Relaxed structures from a DFT study of interstitial B in Si3N4 (P31c)

They can include metastable forms and reference structures, such as a clean host or a free molecule. Learned potentials proposed many of the starting structures, and made any amorphous part.

A periodic cell (BN48Si36, charge -2, net moment 1 μB), relaxed in HSE06:
85
Lattice="3.8763 -6.7139 5.6197 -7.7525 0 5.6197 -3.8763 -6.7139 -5.6197" pbc="T T T"
N -3.864 -6.732 -3.948
N -2.662 -8.871 -2.561
N -6.327 -6.752 -2.586
N -2.712 -4.579 -2.538
N -5.013 -9.345 -1.26
N -8.769 -6.44 -1.268
N -1.017 -6.421 -1.257
N -5.573 -4.479 -1.263
N -1.115 -2.653 -1.265
N -1.665 -11.108 -1.242
Si -5.488 -6.201 -1.182
Si -3.541 -8.43 -1.139
N -3.85 -6.738 -1.15
Si -2.55 -5.583 -1.148
Si -1.324 -9.987 0.033
Si -6.157 -9.595 0.026
Si -7.949 -7.25 0.029
Si -0.205 -7.265 0.021
Si -2.367 -2.877 -0.027
N -2.606 -8.83 0.246
N -6.263 -6.827 0.224
N -2.594 -4.599 0.243
Si -5.992 -3.75 0.257
N -7.497 -4.474 0.683
N -1.661 -2.328 1.526
N -1.158 -10.804 1.565
N -5.521 -9.049 1.558
N -8.759 -7.135 1.563
N -0.996 -7.034 1.566
Si -3.519 -4.984 1.638
N -4.942 -4.056 1.62
Si -1.624 -0.603 1.635
Si 0.306 -11.737 1.678
Si -10.309 -7.869 1.663
Si -2.534 -7.839 1.673
Si -5.459 -7.313 1.684
N -3.836 -6.706 1.667
B -7.672 -4.448 2.13
N -3.852 -11.202 2.539
N 0.024 -4.479 2.52
Si -4.083 -12.897 2.819
Si -5.191 -10.163 2.846
Si -7.959 -6.213 2.817
Si -0.207 -6.161 2.85
Si 1.592 -3.84 2.849
Si -9.152 -3.429 2.811
Si -1.326 -3.435 2.807
Si -2.281 -10.545 2.862
Si -6.069 -3.78 2.929
N -2.594 -4.598 3.048
N -6.471 -11.324 3.06
N -2.678 -8.858 3.051
N -6.299 -6.779 3.083
N 1.452 -6.643 3.055
N -6.401 -2.054 3.114
N -5.037 -9.304 4.355
N -1.009 -6.392 4.37
N -5.486 -4.406 4.441
Si -6.409 -12.319 4.488
Si -3.555 -8.391 4.479
N -3.852 -6.694 4.478
Si -5.487 -6.139 4.473
Si 2.268 -6.13 4.499
Si -2.528 -5.58 4.476
Si -7.417 -1.718 4.466
N 0.058 -8.917 5.211
N -7.741 -8.95 5.314
N -3.85 -2.236 5.341
Si -6.165 -9.604 5.647
Si -0.184 -7.344 5.606
Si -5.189 -3.266 5.688
N -6.585 -11.288 5.856
N -2.651 -8.79 5.865
N -6.324 -6.709 5.861
N 1.439 -6.671 5.884
N -2.65 -4.568 5.868
N -6.505 -2.147 5.871
N -1.004 -6.999 7.142
N -5.679 -8.972 7.188
N -4.994 -4.085 7.213
Si -2.512 -7.83 7.293
Si -5.505 -7.269 7.287
N -3.86 -6.715 7.298
Si -3.529 -5.021 7.297
N -3.857 -6.72 10.112

A periodic cell (BN48Si36, charge -3), relaxed in HSE06:
85
Lattice="3.8763 -6.7139 5.6197 -7.7525 0 5.6197 -3.8763 -6.7139 -5.6197" pbc="T T T"
N -3.857 -6.73 -3.957
N -2.645 -8.871 -2.564
N -6.319 -6.76 -2.609
N -2.71 -4.572 -2.535
N -1.663 -11.1 -1.252
N -5.01 -9.336 -1.267
N -8.782 -6.385 -1.291
N -5.616 -4.522 -1.252
N -1.105 -2.65 -1.268
N -3.8 -6.747 -1.179
N -1.006 -6.421 -1.195
Si -5.437 -6.241 -1.217
Si -3.527 -8.444 -1.143
Si -2.532 -5.574 -1.146
Si -1.321 -9.993 0.035
Si -6.217 -9.486 0.011
Si -2.37 -2.866 -0.046
Si -0.191 -7.268 0.052
N -6.114 -6.928 0.18
Si -7.872 -6.714 0.176
N -2.606 -4.587 0.239
N -2.6 -8.838 0.256
Si -6.207 -3.961 0.296
N -7.578 -4.896 0.655
N -1.667 -2.328 1.514
N -1.154 -10.806 1.573
N -5.491 -9.058 1.56
N -8.758 -7.08 1.641
N -0.976 -7.055 1.595
Si -3.542 -4.985 1.624
N -5.013 -4.128 1.591
Si -1.614 -0.604 1.618
Si 0.313 -11.738 1.681
Si -10.278 -7.853 1.666
Si -2.516 -7.855 1.692
Si -5.416 -7.334 1.693
N -3.797 -6.715 1.685
B -7.727 -4.487 2.144
N -3.854 -11.219 2.507
N 0.017 -4.474 2.516
Si -4.085 -12.917 2.807
Si -5.192 -10.179 2.825
Si 1.595 -3.836 2.826
Si -9.143 -3.412 2.795
Si -1.335 -3.425 2.807
Si -2.289 -10.568 2.87
Si -7.931 -6.204 2.906
Si -0.202 -6.152 2.86
Si -6.102 -3.798 2.916
N -6.498 -11.306 3.032
N -2.611 -4.586 3.031
N -2.668 -8.877 3.07
N -6.26 -6.79 3.095
N 1.46 -6.629 3.05
N -6.398 -2.066 3.127
N -5.04 -9.332 4.349
N -1.008 -6.365 4.378
N -5.487 -4.382 4.436
Si -6.426 -12.299 4.452
Si -3.553 -8.428 4.501
N -3.826 -6.712 4.5
Si -5.46 -6.119 4.48
Si 2.273 -6.12 4.493
Si -2.532 -5.55 4.477
Si -7.407 -1.714 4.478
N 0.088 -8.875 5.155
N -7.744 -8.947 5.312
N -3.869 -2.093 5.382
Si -6.174 -9.604 5.64
Si -0.167 -7.328 5.596
Si -5.138 -3.179 5.663
N -6.603 -11.285 5.842
N -2.669 -4.518 5.844
N -2.743 -8.937 5.92
N -6.312 -6.701 5.86
N 1.446 -6.641 5.884
N -6.517 -2.134 5.888
N -1.014 -7.031 7.127
N -5.704 -8.957 7.177
N -5.008 -4.082 7.185
Si -2.522 -7.881 7.286
Si -5.496 -7.261 7.284
N -3.846 -6.72 7.284
Si -3.541 -5.005 7.259
N -3.859 -6.713 10.096

A periodic cell (BN48Si36, charge -5), relaxed in HSE06:
85
Lattice="3.8763 -6.7139 5.6197 -7.7525 0 5.6197 -3.8763 -6.7139 -5.6197" pbc="T T T"
N -3.939 -6.676 -4.008
N -2.772 -8.84 -2.552
N -6.393 -6.735 -2.61
N -2.596 -4.54 -2.629
N -3.76 -6.622 -1.355
N -5.456 -4.376 -1.412
N -1.736 -11.075 -1.284
N -8.946 -6.469 -1.346
N -0.968 -6.342 -1.258
Si -2.523 -5.537 -1.198
N -1.153 -2.588 -1.25
Si -5.5 -6.266 -1.108
Si -3.826 -8.377 -1.038
N -5.313 -7.843 -0.224
Si -1.404 -9.932 -0.011
Si -6.098 -9.402 -0.015
Si -0.218 -7.231 0.001
Si -8.029 -7.077 0.039
Si -2.417 -2.83 -0.029
N -2.663 -8.793 0.232
N -2.657 -4.543 0.204
Si -6.048 -4.021 0.184
B -6.627 -5.862 0.413
N -1.185 -10.764 1.504
Si -5.543 -7.218 1.462
N -1.024 -7.048 1.542
N -1.693 -2.305 1.513
Si -2.602 -7.804 1.649
N -8.891 -6.959 1.606
Si -3.598 -4.977 1.598
Si -1.686 -0.566 1.639
Si 0.281 -11.697 1.661
N -5.71 -9.038 1.701
Si -10.382 -7.807 1.724
N -3.861 -6.662 1.675
N -5.015 -3.99 1.656
N 0.029 -4.528 2.319
N -3.913 -11.183 2.552
N -7.713 -4.424 2.645
Si -1.328 -3.516 2.73
Si -4.138 -12.89 2.818
Si -2.307 -10.514 2.824
Si -7.895 -6.151 2.802
Si -0.23 -6.159 2.796
Si 1.513 -3.774 2.807
Si -5.275 -10.141 2.862
Si -6.131 -3.791 2.94
Si -9.074 -3.402 2.852
N -6.559 -11.306 3.048
N -2.724 -8.826 3.027
N 1.417 -6.676 3.048
N -2.632 -4.628 2.964
N -6.287 -6.698 3.119
N -6.549 -2.104 3.082
N -1.025 -6.337 4.336
N -1.027 -3.073 4.31
Si -6.508 -12.3 4.44
N -5.049 -9.343 4.402
Si -3.566 -8.419 4.482
N -3.841 -6.7 4.51
Si -5.481 -6.125 4.49
Si 2.194 -6.093 4.483
Si -2.552 -5.509 4.457
N -5.516 -4.362 4.451
Si -7.454 -1.671 4.499
N 0.051 -8.832 5.17
N -7.765 -8.928 5.316
N -3.883 -2.1 5.361
Si -0.22 -7.283 5.585
Si -6.2 -9.591 5.65
Si -5.173 -3.176 5.685
N -6.586 -11.275 5.834
N -2.745 -4.492 5.824
N -2.767 -8.974 5.897
N -6.317 -6.727 5.885
N 1.383 -6.607 5.882
N -6.522 -2.072 5.885
N -1.069 -7.012 7.117
N -5.577 -9.01 7.181
Si -2.56 -7.891 7.244
Si -3.567 -4.973 7.246
N -5.034 -4.035 7.2
Si -5.495 -7.277 7.297
N -3.868 -6.708 7.287
N -3.946 -6.691 10.095

A periodic cell (BN48Si36, charge -4, net moment 1 μB), relaxed in HSE06:
85
Lattice="3.8763 -6.7139 5.6197 -7.7525 0 5.6197 -3.8763 -6.7139 -5.6197" pbc="T T T"
N -3.943 -6.673 -4.014
N -6.395 -6.724 -2.634
N -2.59 -4.543 -2.635
N -2.768 -8.83 -2.542
N -3.758 -6.608 -1.373
N -5.461 -4.393 -1.425
N -1.735 -11.073 -1.28
N -8.94 -6.46 -1.342
N -0.966 -6.334 -1.255
N -1.146 -2.612 -1.256
Si -5.479 -6.226 -1.203
Si -2.513 -5.527 -1.2
Si -3.811 -8.341 -1.045
N -5.381 -7.739 -0.224
Si -1.412 -9.923 -0.015
Si -6.127 -9.377 -0.01
Si -0.217 -7.226 0.011
Si -8.049 -7.105 0.035
Si -2.416 -2.839 -0.033
N -2.675 -8.775 0.234
N -2.655 -4.552 0.21
Si -5.961 -3.998 0.181
B -6.591 -5.93 0.433
N -1.186 -10.762 1.497
Si -5.54 -7.233 1.543
N -1.024 -7.037 1.547
N -1.693 -2.311 1.509
N -8.89 -6.96 1.603
Si -3.571 -4.983 1.618
Si -1.685 -0.575 1.617
Si 0.284 -11.694 1.651
N -5.682 -9.031 1.684
Si -10.388 -7.806 1.724
Si -2.592 -7.801 1.66
N -3.862 -6.667 1.692
N -4.993 -3.999 1.665
N 0.023 -4.515 2.357
N -3.914 -11.185 2.543
N -7.702 -4.445 2.581
Si -1.327 -3.494 2.748
Si -4.15 -12.889 2.806
Si -2.314 -10.511 2.799
Si -7.901 -6.166 2.814
Si -0.233 -6.155 2.807
Si 1.515 -3.768 2.816
Si -9.065 -3.409 2.834
Si -5.275 -10.146 2.856
Si -6.131 -3.799 2.935
N -6.56 -11.303 3.042
N -2.718 -8.831 3.034
N 1.415 -6.673 3.049
N -2.621 -4.617 2.986
N -6.293 -6.721 3.145
N -6.549 -2.116 3.082
N -1.028 -6.347 4.345
N -1.049 -2.986 4.326
Si -6.512 -12.297 4.436
N -5.055 -9.344 4.392
N -5.531 -4.371 4.449
Si -3.569 -8.43 4.486
N -3.838 -6.708 4.519
Si -5.479 -6.131 4.51
Si 2.194 -6.093 4.481
Si -2.549 -5.514 4.471
Si -7.459 -1.676 4.497
N 0.032 -8.864 5.177
N -7.773 -8.921 5.318
N -3.906 -2.113 5.359
Si -6.206 -9.585 5.645
Si -0.222 -7.304 5.582
Si -5.194 -3.193 5.691
N -6.584 -11.272 5.829
N -2.742 -4.478 5.824
N -2.765 -9.008 5.899
N -6.32 -6.725 5.897
N 1.379 -6.625 5.869
N -6.526 -2.071 5.886
N -1.071 -7.024 7.115
N -5.573 -9.012 7.174
Si -2.562 -7.901 7.246
Si -3.567 -4.976 7.242
N -5.039 -4.042 7.205
Si -5.495 -7.279 7.304
N -3.864 -6.715 7.285
N -3.945 -6.694 10.091

A periodic cell (BN48Si36, charge +3), relaxed in DD-RSH-CAM:
85
Lattice="3.8763 -6.7139 5.6197 -7.7525 0 5.6197 -3.8763 -6.7139 -5.6197" pbc="T T T"
N -3.879 -6.695 -4.001
N -2.685 -8.84 -2.631
N -6.318 -6.628 -2.636
N -2.627 -4.589 -2.587
N -1.405 -11.011 -1.384
N -5.038 -9.319 -1.284
N -8.774 -6.403 -1.317
N -1.042 -6.434 -1.328
N -5.579 -4.377 -1.278
N -1.168 -2.588 -1.279
Si -3.587 -8.387 -1.211
N -3.879 -6.697 -1.185
Si -5.506 -6.109 -1.186
Si -2.567 -5.581 -1.168
Si -0.222 -7.247 -0.087
Si -6.175 -9.573 -0.001
Si -7.961 -7.265 -0.017
Si -5.217 -3.253 -0.002
Si -2.307 -2.879 0
Si -1.455 -9.981 0.112
N -2.646 -8.81 0.189
N -6.328 -6.737 0.18
N -2.663 -4.565 0.211
N -5.567 -8.988 1.531
N -0.978 -7.115 1.475
N -8.787 -6.996 1.494
N -5.043 -4.087 1.516
N -1.687 -2.288 1.521
N -1.186 -10.798 1.557
Si -10.313 -7.81 1.607
Si -2.579 -7.82 1.632
Si -5.504 -7.249 1.611
N -3.868 -6.69 1.628
Si -3.568 -4.987 1.632
Si -1.629 -0.556 1.614
Si 0.307 -11.726 1.681
N -3.955 -11.178 2.521
N -7.767 -4.455 2.497
N -0.025 -4.481 2.531
Si 1.498 -3.783 2.681
Si -4.083 -12.877 2.779
Si -2.36 -10.539 2.847
Si -5.2 -10.047 2.821
Si -0.231 -6.183 2.784
Si -7.978 -6.137 2.765
Si -6.187 -3.819 2.784
Si -9.104 -3.432 2.839
Si -1.381 -3.411 2.807
N -2.721 -8.849 2.997
N -6.337 -6.662 2.99
N 1.44 -6.634 2.982
N -2.629 -4.587 3.02
N -6.559 -2.132 2.999
N -6.751 -11.053 3.193
B -7.81 -10.351 4.031
N -1.041 -6.416 4.303
N -5.575 -4.392 4.322
N -5.008 -9.298 4.365
Si 2.288 -6.203 4.404
Si -5.504 -6.122 4.405
Si -2.555 -5.57 4.441
Si -7.429 -1.722 4.431
Si -6.393 -12.369 4.54
Si -3.531 -8.366 4.452
N -3.875 -6.682 4.45
N -7.726 -9.182 5.032
N 0.009 -8.932 5.315
N -3.87 -2.23 5.302
Si -0.23 -7.253 5.591
Si -5.226 -3.246 5.561
Si -6.055 -9.637 5.663
N -2.608 -8.79 5.821
N -6.332 -6.819 5.768
N 1.425 -6.681 5.789
N -6.493 -2.095 5.812
N -6.536 -11.301 5.861
N -2.647 -4.558 5.861
N -1.028 -6.982 7.128
N -5.064 -4.078 7.107
N -5.602 -9.014 7.173
Si -5.505 -7.279 7.229
Si -3.617 -4.997 7.196
Si -2.543 -7.822 7.25
N -3.872 -6.685 7.269
N -3.844 -6.718 10.056

A periodic cell (BN48Si36, charge +2, net moment 1 μB), relaxed in DD-RSH-CAM:
85
Lattice="3.8763 -6.7139 5.6197 -7.7525 0 5.6197 -3.8763 -6.7139 -5.6197" pbc="T T T"
N -3.881 -6.695 -3.996
N -2.718 -8.835 -2.639
N -6.319 -6.637 -2.631
N -2.628 -4.59 -2.575
N -1.446 -11.015 -1.377
N -5.044 -9.319 -1.278
N -8.788 -6.397 -1.311
N -1.036 -6.441 -1.317
N -5.581 -4.383 -1.278
N -1.162 -2.593 -1.279
Si -3.585 -8.395 -1.204
N -3.878 -6.699 -1.176
Si -5.507 -6.116 -1.182
Si -2.557 -5.588 -1.162
Si -0.213 -7.295 -0.084
Si -6.18 -9.578 0.004
Si -7.976 -7.264 -0.015
Si -5.218 -3.254 -0.007
Si -2.302 -2.88 -0.001
Si -1.419 -9.995 0.097
N -2.634 -8.822 0.188
N -6.334 -6.741 0.184
N -2.66 -4.567 0.216
N -5.56 -8.994 1.531
N -0.976 -7.107 1.481
N -8.789 -6.999 1.503
N -5.039 -4.088 1.512
N -1.69 -2.291 1.522
N -1.185 -10.81 1.56
Si -10.316 -7.813 1.608
Si -2.567 -7.828 1.629
Si -5.504 -7.258 1.613
N -3.864 -6.697 1.629
Si -3.563 -4.992 1.637
Si -1.629 -0.557 1.613
Si 0.317 -11.726 1.679
N -3.954 -11.181 2.52
N -7.765 -4.461 2.498
N -0.009 -4.476 2.532
Si 1.537 -3.779 2.716
Si -4.088 -12.879 2.791
Si -2.361 -10.543 2.84
Si -5.221 -10.066 2.826
Si -0.222 -6.175 2.78
Si -7.977 -6.147 2.775
Si -6.187 -3.823 2.783
Si -9.103 -3.435 2.835
Si -1.36 -3.414 2.808
N -2.715 -8.852 3
N -6.332 -6.668 2.995
N 1.445 -6.635 2.992
N -2.621 -4.587 3.019
N -6.558 -2.134 2.999
N -6.735 -11.066 3.18
B -7.895 -10.134 3.801
N -1.034 -6.416 4.306
N -5.572 -4.391 4.313
N -5.019 -9.304 4.369
Si -3.542 -8.378 4.449
N -3.873 -6.688 4.449
Si 2.291 -6.161 4.411
Si -5.504 -6.122 4.415
Si -2.552 -5.575 4.44
Si -7.431 -1.707 4.43
Si -6.415 -12.321 4.521
N -7.726 -9.131 5.105
N 0.01 -8.937 5.312
N -3.876 -2.234 5.31
Si -0.223 -7.254 5.592
Si -5.234 -3.258 5.569
Si -6.088 -9.643 5.668
N -2.61 -8.795 5.821
N -6.328 -6.813 5.775
N 1.426 -6.684 5.791
N -6.495 -2.094 5.809
N -6.508 -11.308 5.89
N -2.643 -4.563 5.854
N -1.023 -6.989 7.132
N -5.093 -4.137 7.074
N -5.588 -9.013 7.175
Si -2.541 -7.823 7.25
Si -5.502 -7.276 7.235
Si -3.611 -4.996 7.203
N -3.863 -6.691 7.269
N -3.847 -6.706 10.058

A periodic cell (BN48Si36, charge +1), relaxed in DD-RSH-CAM:
85
Lattice="3.8763 -6.7139 5.6197 -7.7525 0 5.6197 -3.8763 -6.7139 -5.6197" pbc="T T T"
N -3.891 -6.705 -3.992
N -2.675 -8.837 -2.615
N -6.317 -6.669 -2.606
N -2.677 -4.586 -2.63
N -5.034 -9.309 -1.278
N -8.773 -6.414 -1.261
N -1.039 -6.413 -1.287
N -5.511 -4.403 -1.268
N -1.167 -2.614 -1.281
Si -3.543 -8.408 -1.201
N -3.859 -6.724 -1.161
Si -5.494 -6.147 -1.167
Si -2.566 -5.579 -1.194
N -1.729 -11.038 -1.144
B -1.227 -9.821 0.019
Si -6.181 -9.605 0.009
Si -7.968 -7.274 0.013
Si -0.23 -7.271 -0.006
Si -5.205 -3.275 0.028
Si -2.3 -2.896 0.001
Si -3.122 -10.983 0.245
N -2.587 -8.981 0.205
N -6.315 -6.762 0.206
N -2.683 -4.577 0.199
N -1.307 -10.794 1.39
N -5.534 -9.042 1.536
N -8.781 -7.011 1.531
N -1.034 -7.028 1.523
N -5.035 -4.115 1.545
N -1.683 -2.319 1.531
Si 0.263 -11.717 1.588
Si -2.544 -7.871 1.649
Si -10.312 -7.82 1.622
Si -5.495 -7.3 1.638
N -3.855 -6.746 1.623
Si -3.553 -5.031 1.632
Si -1.628 -0.593 1.642
N -7.767 -4.474 2.526
N -3.859 -11.173 2.606
N 0.01 -4.47 2.558
Si -4.097 -12.885 2.842
Si -5.241 -10.141 2.847
Si -7.975 -6.159 2.807
Si -0.229 -6.163 2.81
Si -6.188 -3.835 2.821
Si 1.58 -3.804 2.838
Si -9.12 -3.439 2.805
Si -1.349 -3.437 2.815
Si -2.279 -10.513 2.873
N -6.49 -11.329 3.022
N -2.672 -8.849 3.047
N -6.323 -6.673 3.008
N 1.443 -6.64 3.016
N -2.609 -4.619 3.011
N -6.551 -2.144 3.017
N -1.043 -6.445 4.327
N -5.062 -9.312 4.362
Si -5.511 -6.134 4.445
Si 2.29 -6.141 4.437
Si -2.565 -5.6 4.443
N -5.57 -4.401 4.358
Si -7.433 -1.713 4.443
Si -6.419 -12.302 4.457
Si -3.574 -8.407 4.473
N -3.884 -6.713 4.45
N 0.011 -8.949 5.342
N -3.874 -2.244 5.343
N -7.816 -8.976 5.371
Si -6.218 -9.593 5.635
Si -0.238 -7.272 5.621
Si -5.222 -3.28 5.64
N -6.56 -11.282 5.827
N -2.608 -8.819 5.834
N -6.336 -6.769 5.816
N 1.427 -6.727 5.822
N -2.69 -4.577 5.82
N -6.493 -2.103 5.827
N -5.582 -9.02 7.159
N -1.02 -7 7.161
N -5.029 -4.094 7.19
Si -2.554 -7.835 7.264
Si -5.504 -7.29 7.251
N -3.873 -6.716 7.258
Si -3.555 -5.018 7.256
N -3.856 -6.713 10.065

A periodic cell (BN48Si36, net moment 1 μB), relaxed in DD-RSH-CAM:
85
Lattice="3.8763 -6.7139 5.6197 -7.7525 0 5.6197 -3.8763 -6.7139 -5.6197" pbc="T T T"
N -3.883 -6.692 -3.988
N -2.673 -8.827 -2.621
N -6.314 -6.662 -2.615
N -2.613 -4.619 -2.606
N -5.164 -9.181 -1.335
N -8.776 -6.432 -1.275
N -1.021 -6.433 -1.275
N -5.514 -4.416 -1.28
N -1.158 -2.615 -1.28
Si -3.549 -8.454 -1.191
N -3.848 -6.743 -1.154
Si -5.48 -6.158 -1.175
Si -2.55 -5.604 -1.178
N -1.721 -11.055 -1.121
Si -3.356 -10.798 -0.123
Si -6.214 -9.58 -0.005
Si -7.976 -7.265 0.012
Si -0.228 -7.311 0.001
Si -5.212 -3.291 0.008
Si -2.301 -2.893 -0.004
B -1.224 -9.887 0.127
N -2.574 -8.959 0.231
N -6.32 -6.763 0.204
N -2.673 -4.581 0.203
N -1.132 -10.714 1.488
N -5.54 -9.044 1.525
N -8.78 -7.002 1.532
N -1.028 -7.028 1.531
N -5.032 -4.119 1.54
N -1.685 -2.317 1.521
Si 0.303 -11.694 1.618
Si -10.315 -7.809 1.625
Si -5.492 -7.302 1.634
N -3.854 -6.745 1.631
Si -3.551 -5.035 1.629
Si -1.622 -0.584 1.637
Si -2.54 -7.877 1.659
N -7.745 -4.478 2.527
N -3.864 -11.179 2.625
N -0.006 -4.459 2.564
Si -4.089 -12.873 2.829
Si -2.262 -10.537 2.816
Si -5.224 -10.148 2.842
Si -7.972 -6.162 2.815
Si -0.227 -6.155 2.81
Si -6.173 -3.837 2.825
Si -9.098 -3.447 2.814
Si -1.374 -3.418 2.817
Si 1.571 -3.795 2.874
N -6.49 -11.326 3.023
N -2.681 -8.865 3.044
N -6.319 -6.679 3.009
N 1.444 -6.631 3.021
N -2.618 -4.619 3.014
N -6.545 -2.147 3.019
N -1.04 -6.44 4.333
N -5.07 -9.302 4.358
Si -2.568 -5.598 4.446
N -5.57 -4.407 4.369
Si -7.433 -1.705 4.443
Si -6.413 -12.304 4.459
Si -3.572 -8.421 4.466
N -3.879 -6.719 4.455
Si -5.51 -6.147 4.451
Si 2.285 -6.136 4.465
N 0.002 -8.96 5.332
N -7.818 -9.007 5.382
N -3.908 -2.239 5.362
Si -6.217 -9.601 5.639
Si -0.224 -7.279 5.622
Si -5.244 -3.283 5.659
N -6.513 -11.296 5.837
N -2.611 -8.83 5.835
N -6.331 -6.792 5.821
N 1.439 -6.781 5.812
N -2.707 -4.563 5.815
N -6.51 -2.104 5.834
N -5.568 -9.028 7.167
N -1.018 -7.007 7.155
N -5.045 -4.102 7.202
Si -2.55 -7.838 7.261
Si -5.501 -7.296 7.263
N -3.869 -6.717 7.259
Si -3.561 -5.014 7.263
N -3.854 -6.71 10.064

A periodic cell (BN48Si36, charge -1), relaxed in DD-RSH-CAM:
85
Lattice="3.8763 -6.7139 5.6197 -7.7525 0 5.6197 -3.8763 -6.7139 -5.6197" pbc="T T T"
N -3.865 -6.757 -3.964
N -2.666 -8.882 -2.562
N -6.311 -6.681 -2.585
N -2.594 -4.655 -2.6
N -1.668 -11.124 -1.277
N -5.012 -9.347 -1.269
N -8.794 -6.463 -1.297
N -1.166 -2.613 -1.304
N -1.058 -6.422 -1.241
N -5.522 -4.529 -1.188
Si -3.517 -8.454 -1.083
N -3.857 -6.768 -1.096
Si -5.507 -6.24 -1.068
Si -2.582 -5.6 -1.122
Si -5.255 -3.178 -0.099
Si -1.316 -10.033 0.03
Si -6.23 -9.621 -0.044
Si -8.021 -7.337 -0.008
Si -0.175 -7.318 -0.031
Si -2.314 -2.84 -0.037
N -6.399 -6.896 0.219
N -2.693 -4.501 0.192
N -2.566 -8.862 0.305
N -1.122 -10.93 1.519
N -5.674 -9.124 1.493
N -8.824 -7.052 1.526
N -0.843 -7.115 1.539
N -5.026 -3.708 1.53
N -1.681 -2.299 1.51
Si 0.363 -11.789 1.627
N -4.379 -6.188 1.639
Si -3.655 -4.736 1.617
Si -1.627 -0.573 1.644
Si -10.327 -7.889 1.654
Si -5.558 -7.377 1.734
Si -2.301 -8.006 1.872
N -3.849 -11.23 2.513
N -7.751 -4.498 2.492
N 0.025 -4.474 2.488
B -3.761 -7.098 2.617
Si -4.098 -12.91 2.808
Si -5.227 -10.201 2.76
Si -8.039 -6.184 2.824
Si -0.158 -6.162 2.782
Si -6.204 -3.768 2.768
Si 1.594 -3.842 2.815
Si -9.094 -3.46 2.8
Si -1.308 -3.415 2.795
Si -2.218 -10.744 2.865
N -6.486 -11.381 2.979
N 1.483 -6.666 3.005
N -2.618 -4.519 2.985
N -6.619 -2.11 2.998
N -6.488 -6.82 3.094
N -2.276 -9.104 3.199
N -3.85 -6.703 4.205
N -5.018 -9.417 4.306
Si -3.549 -8.492 4.254
N -0.995 -6.368 4.303
N -5.602 -4.425 4.287
Si -6.422 -12.335 4.423
Si -5.562 -6.16 4.374
Si 2.267 -6.136 4.448
Si -2.527 -5.562 4.357
Si -7.455 -1.7 4.44
N 0.011 -8.899 5.223
N -7.718 -9.009 5.305
N -3.938 -2.296 5.254
Si -6.143 -9.648 5.598
Si -0.216 -7.241 5.59
Si -5.263 -3.322 5.59
N -2.67 -8.759 5.744
N -6.519 -11.331 5.816
N -6.281 -6.776 5.796
N 1.436 -6.741 5.826
N -2.711 -4.607 5.766
N -6.527 -2.147 5.827
N -5.556 -9.054 7.136
N -1.022 -7.032 7.125
N -5.04 -4.117 7.131
Si -2.565 -7.849 7.199
Si -5.489 -7.315 7.231
N -3.873 -6.722 7.177
Si -3.559 -5.031 7.211
N -3.871 -6.72 10.074

A periodic cell (BN48Si36, charge -2, net moment 1 μB), relaxed in DD-RSH-CAM:
85
Lattice="3.8763 -6.7139 5.6197 -7.7525 0 5.6197 -3.8763 -6.7139 -5.6197" pbc="T T T"
N -3.861 -6.729 -3.952
N -2.674 -8.875 -2.568
N -6.324 -6.738 -2.59
N -2.706 -4.582 -2.542
N -5.015 -9.344 -1.254
N -8.764 -6.437 -1.261
N -1.019 -6.423 -1.258
N -5.586 -4.483 -1.262
N -1.115 -2.644 -1.266
N -1.664 -11.106 -1.239
N -3.853 -6.738 -1.153
Si -5.489 -6.201 -1.18
Si -2.552 -5.582 -1.15
Si -3.542 -8.428 -1.142
Si -1.324 -9.986 0.036
Si -6.16 -9.6 0.028
Si -7.952 -7.266 0.031
Si -0.207 -7.262 0.022
Si -2.357 -2.872 -0.021
N -2.599 -8.822 0.239
N -6.269 -6.83 0.221
N -2.603 -4.593 0.236
Si -5.984 -3.745 0.253
N -7.484 -4.456 0.695
N -1.657 -2.326 1.535
N -1.16 -10.805 1.567
N -5.52 -9.054 1.557
N -8.76 -7.143 1.561
N -0.997 -7.031 1.567
Si -3.518 -4.988 1.633
N -4.946 -4.066 1.617
Si -1.619 -0.6 1.637
Si 0.307 -11.735 1.677
Si -10.311 -7.87 1.66
Si -2.536 -7.837 1.67
Si -5.461 -7.318 1.679
N -3.84 -6.709 1.661
B -7.674 -4.451 2.143
N -3.855 -11.203 2.547
N 0.023 -4.478 2.537
Si -4.084 -12.895 2.823
Si -5.192 -10.165 2.848
Si -7.955 -6.229 2.816
Si -9.157 -3.417 2.809
Si -1.326 -3.435 2.815
Si -2.288 -10.548 2.861
Si -0.207 -6.159 2.852
Si -6.06 -3.777 2.931
Si 1.59 -3.841 2.855
N -2.689 -8.862 3.042
N -2.587 -4.607 3.039
N -6.465 -11.333 3.054
N -6.289 -6.782 3.081
N 1.455 -6.633 3.05
N -6.406 -2.053 3.109
N -5.038 -9.31 4.359
N -1.008 -6.393 4.37
N -5.483 -4.408 4.44
Si -6.408 -12.319 4.487
Si -3.555 -8.396 4.477
N -3.85 -6.701 4.474
Si -5.484 -6.142 4.471
Si 2.271 -6.128 4.496
Si -2.529 -5.584 4.471
Si -7.414 -1.714 4.465
N 0.074 -8.902 5.236
N -7.746 -8.946 5.328
N -3.852 -2.245 5.35
Si -6.174 -9.6 5.647
Si -0.179 -7.332 5.614
Si -5.189 -3.273 5.689
N -6.59 -11.284 5.851
N -2.653 -8.794 5.864
N -6.322 -6.716 5.854
N 1.449 -6.674 5.881
N -2.66 -4.572 5.861
N -6.495 -2.143 5.865
N -1.005 -6.998 7.148
N -5.683 -8.965 7.183
N -4.999 -4.087 7.216
Si -2.513 -7.831 7.289
Si -5.507 -7.265 7.284
N -3.86 -6.714 7.294
Si -3.533 -5.021 7.294
N -3.855 -6.717 10.108
